Computed properties of NbPd6Zn (P4/mmm)

NbPd6Zn was modelled from TaPd6Zn (P4/mmm) by replacing Ta by Nb.

The DFT code relaxed the cell in r2SCAN, with the DFT code's soft PAW datasets, plane waves to 500 eV, Gaussian smearing of 0.1 eV. A copy was also relaxed with PBEsol.

Computing times, on virtual CPUs of a shared AMD EPYC server
Method | k-points | One run
r2SCAN | 10×10×5 | 63 s on 1 CPU
PBEsol | 10×10×5 | 38 s on 1 CPU
HSE06 | 8×8×4 | 42 s on 6 CPUs
PBEsol+DMFT (w2dynamics) | 10×10×6 | not given
One run is the wall time to compute the 8-atom cell from scratch, at fixed geometry with those k-points, plus any analysis of its bands, orbitals and charges, which differs between methods. DMFT's k-points and times are for primitive cells, which can have fewer atoms, and one run covers its bands and all the iterations of its loop.

The resistivity is only the part that phonons cause in a perfect, ordered crystal, by the Boltzmann equation with harmonic phonons and no thermal expansion. In tests, half of 74 compounds measured 1.1 to 2 times r2SCAN's value, or 1.2 to 2.1 times PBEsol's, in part from their defects. A quarter measured more, carbides often several times as much, and a few about a third less than was computed. The mean over directions is the inverse of the mean conductivity, and is near a polycrystal's value.

The crystal is tetragonal (P4/mmm). Its primitive cell in extended XYZ format, in Å:
8
Lattice="3.927 0 0 0 3.927 0 0 0 7.7329" pbc="T T T"
Zn 0 0 3.866
Pd 1.963 1.963 0
Pd 1.963 1.963 3.866
Pd 0 1.963 1.918
Pd 0 1.963 5.815
Pd 1.963 0 1.918
Pd 1.963 0 5.815
Nb 0 0 0

At 0 K, r2SCAN finds no imaginary vibration in a supercell of 144 atoms.

Method | Formation energy (eV/atom) | Volume per atom (Å³) | Resistivity from phonons at 300 K (mean over directions), in μΩ cm | Bulk modulus (GPa)
r2SCAN | −0.460 | 14.91 | 18.3 | n/a
PBEsol | −0.462 | 14.60 | 19.5 | 201

It has no band gap in r2SCAN, and the states at the Fermi level are mainly Pd d. It has none in HSE06 either. Dynamical mean-field theory (PBEsol+DMFT in w2dynamics; U = 3 eV and J = 0.48 eV on Nb d; U = 5.1 eV and J = 0.7 eV on Pd d) describes the paramagnet at 600 K. Such results depend on U and J. The paramagnet is a Fermi liquid. It has a mass enhancement of 1.1 and no large unscreened d moment.